Relaxed structures: Bi2SiO5

In Bi2SiO5, one O atom in 20 (1-fold site) was replaced by H, S or Se. All runs used one cell of 32 atoms, in which the atoms and the lattice relaxed.

H substituting for O (1-fold site) in Bi2SiO5 (Cmc21), 1 in 20, relaxed in r2SCAN:
32
Lattice="0.0263 5.5711 5.3746 0.0102 -5.6016 5.4059 7.5291 -2.7817 0.0337" pbc="T T T"
O 6.165 -1.831 0.467
O 3.759 -2.793 1.494
O 3.824 -0.048 1.499
Bi 5.106 -1.571 2.722
Bi 2.582 1.276 2.713
Si 7.529 -4.639 3.04
O 6.169 -3.774 3.143
O 1.416 -1.091 3.088
O 3.761 -5.565 4.179
O 3.787 -2.752 4.151
O 3.793 0.061 4.163
O 3.751 2.847 4.165
O 7.473 -5.71 4.324
O 0.116 2.665 4.283
Bi 5.101 -3.938 5.422
Bi 2.474 -1.152 5.359
Bi 5.069 1.576 5.357
Bi 2.585 4.396 5.541
O 1.421 -4.613 5.731
Si 0.022 -3.827 5.678
O 6.148 -1.796 5.726
Si 0.026 1.77 5.695
O 1.39 0.934 5.813
O 3.767 -2.837 6.877
O 3.765 -0.044 6.891
O 0.044 -2.754 6.976
O 7.513 0.063 6.999
Bi 4.97 -1.488 8.117
Bi 2.638 1.369 8.154
Si 7.49 -4.722 8.427
H 1.21 -1.112 8.399
O 6.153 -3.869 8.557

H substituting for O (1-fold site) in Bi2SiO5 (Cmc21), 1 in 20, relaxed in PBEsol:
32
Lattice="0.0094 5.5547 5.3755 0.0116 -5.5662 5.3871 7.501 -2.7811 0.018" pbc="T T T"
O 6.125 -1.818 0.481
O 3.73 -2.783 1.479
O 3.824 -0.043 1.476
Bi 5.089 -1.549 2.732
Bi 2.534 1.246 2.702
Si 7.498 -4.604 3.013
O 6.126 -3.75 3.138
O 1.42 -1.054 3.072
O 3.765 -5.548 4.147
O 3.742 -2.749 4.129
O 3.793 0.039 4.142
O 3.702 2.822 4.151
O 7.46 -5.706 4.276
O 0.144 2.651 4.265
Bi 5.054 -3.967 5.4
Bi 2.479 -1.192 5.356
Bi 5.024 1.543 5.37
Bi 2.561 4.343 5.529
O 1.424 -4.599 5.735
Si 0.027 -3.798 5.671
O 6.086 -1.774 5.701
Si 7.51 -1.01 5.711
O 1.373 0.926 5.854
O 3.712 -2.808 6.837
O 0.085 -2.683 6.94
O 3.765 -0.024 6.856
O 7.459 0.102 6.956
Bi 4.956 -1.494 8.092
Bi 2.582 1.36 8.121
Si 7.464 -4.669 8.392
H 1.215 -1.03 8.406
O 6.107 -3.832 8.519

S substituting for O (1-fold site) in Bi2SiO5 (Cmc21), 1 in 20, relaxed in r2SCAN:
32
Lattice="0.1975 5.5349 5.3416 -0.0936 -5.5513 5.3572 7.7771 -2.57 0.0792" pbc="T T T"
Bi 2.608 -0.952 0.189
O 6.477 -1.854 0.401
O 3.981 -2.658 1.516
O 4.008 0.13 1.514
Bi 5.298 -1.46 2.721
Bi 2.84 1.532 2.796
Si -0.008 -1.857 2.989
O 1.43 -1.147 3.12
O 6.423 -3.54 3.192
O 3.817 -5.294 4.234
O 4.004 -2.587 4.164
O 3.976 0.195 4.169
O 4.058 2.953 4.178
O 7.619 -5.569 4.283
O 7.58 -0.047 4.299
Bi 5.217 -3.896 5.417
Bi 2.594 -0.941 5.388
Bi 5.356 1.672 5.359
O 1.561 1.098 5.557
Si 7.685 -6.459 5.673
O 1.394 -4.489 5.747
Si 7.863 -0.833 5.742
O 6.571 -1.768 6.003
O 3.994 -2.687 6.851
O 4.014 0.119 6.858
O 7.459 -5.421 6.959
O 7.896 0.298 6.956
Bi 5.29 -1.425 8.033
Bi 2.925 1.558 8.149
S 1.525 -1.007 8.264
Si 7.504 -4.581 8.359
O 6.176 -3.695 8.463

S substituting for O (1-fold site) in Bi2SiO5 (Cmc21), 1 in 20, relaxed in PBEsol:
32
Lattice="0.2198 5.524 5.3314 -0.0554 -5.5232 5.3275 7.7458 -2.5711 0.1191" pbc="T T T"
Bi 2.601 -0.98 0.261
O 6.447 -1.857 0.472
O 3.949 -2.642 1.543
O 4.015 0.139 1.541
Bi 5.298 -1.43 2.734
Si 0.018 -1.848 2.932
Bi 2.816 1.52 2.855
O 1.488 -1.183 3.047
O 6.431 -3.511 3.235
O 7.605 -5.614 4.223
O 3.852 -5.296 4.232
O 3.992 -2.575 4.19
O 4.019 0.179 4.184
O 4.036 2.936 4.221
O 7.525 -0.105 4.258
Bi 5.247 -3.872 5.438
Bi 2.647 -0.969 5.441
Bi 5.353 1.641 5.404
O 1.601 1.117 5.508
Si 7.695 -6.43 5.664
O 1.45 -4.432 5.725
Si 7.853 -0.844 5.729
O 6.574 -1.793 6.028
O 7.452 -5.314 6.89
O 3.99 -2.645 6.856
O 4.036 0.139 6.857
O 7.859 0.343 6.897
Bi 5.306 -1.401 8.073
Bi 2.929 1.57 8.199
Si 7.522 -4.54 8.338
S 1.618 -1.034 8.263
O 6.204 -3.634 8.474

Se substituting for O (1-fold site) in Bi2SiO5 (Cmc21), 1 in 20, relaxed in r2SCAN:
32
Lattice="0.432 5.677 5.4495 -0.0163 -5.5014 5.2712 7.8748 -2.4839 0.2494" pbc="T T T"
Bi 2.62 -0.839 0.527
O 6.664 -1.682 0.619
O 4.125 -2.593 1.651
O 4.08 0.27 1.696
O 1.48 -1.168 2.695
Bi 5.558 -1.451 2.757
Si 7.904 -4.346 3.018
Bi 2.872 -3.828 3.063
Bi 3.013 1.711 3.137
O 6.589 -3.425 3.228
O 7.854 -5.4 4.31
O 4.015 -5.181 4.311
O 4.171 -2.474 4.299
O 7.706 0.031 4.411
O 4.214 0.36 4.386
O 4.255 3.059 4.408
O 1.711 1.201 5.437
Bi 5.346 -3.832 5.546
Si 0.069 -3.75 5.483
O 1.569 -4.329 5.606
Bi 5.531 1.738 5.567
Bi 2.89 -0.793 5.706
Si 8.099 -0.69 5.872
O 6.85 -1.658 6.197
O 7.785 -5.149 6.993
O 4.236 -2.465 6.981
O 4.264 0.325 7.018
O 8.11 0.459 7.067
Bi 5.625 -1.316 8.177
Si 7.733 -4.397 8.436
Se 1.702 -0.753 8.429
O 6.388 -3.534 8.517

Se substituting for O (1-fold site) in Bi2SiO5 (Cmc21), 1 in 20, relaxed in PBEsol:
32
Lattice="0.4139 5.6162 5.4091 0.004 -5.4962 5.2866 7.8292 -2.4959 0.2653" pbc="T T T"
Bi 2.641 -0.888 0.515
O 6.612 -1.767 0.641
O 4.063 -2.582 1.667
O 4.1 0.23 1.698
O 1.51 -1.248 2.737
Bi 5.481 -1.389 2.789
Si 7.849 -4.374 3.045
Bi 2.831 -3.834 3.098
Bi 2.988 1.67 3.124
O 6.561 -3.421 3.313
O 7.757 -5.504 4.282
O 4.027 -5.203 4.321
O 4.142 -2.467 4.32
O 7.625 -0.051 4.365
O 4.226 0.314 4.365
O 4.219 3.045 4.406
O 1.721 1.194 5.411
Bi 5.394 -3.803 5.546
O 1.596 -4.314 5.604
Bi 5.538 1.727 5.568
Si 7.897 -6.29 5.737
Bi 2.896 -0.852 5.689
Si 8.039 -0.75 5.841
O 6.806 -1.745 6.179
O 7.698 -5.152 6.958
O 4.203 -2.485 6.981
O 4.259 0.282 7.012
O 7.99 0.434 7.013
Bi 5.573 -1.295 8.197
Si 7.693 -4.431 8.43
Se 1.758 -0.853 8.422
O 6.364 -3.54 8.546
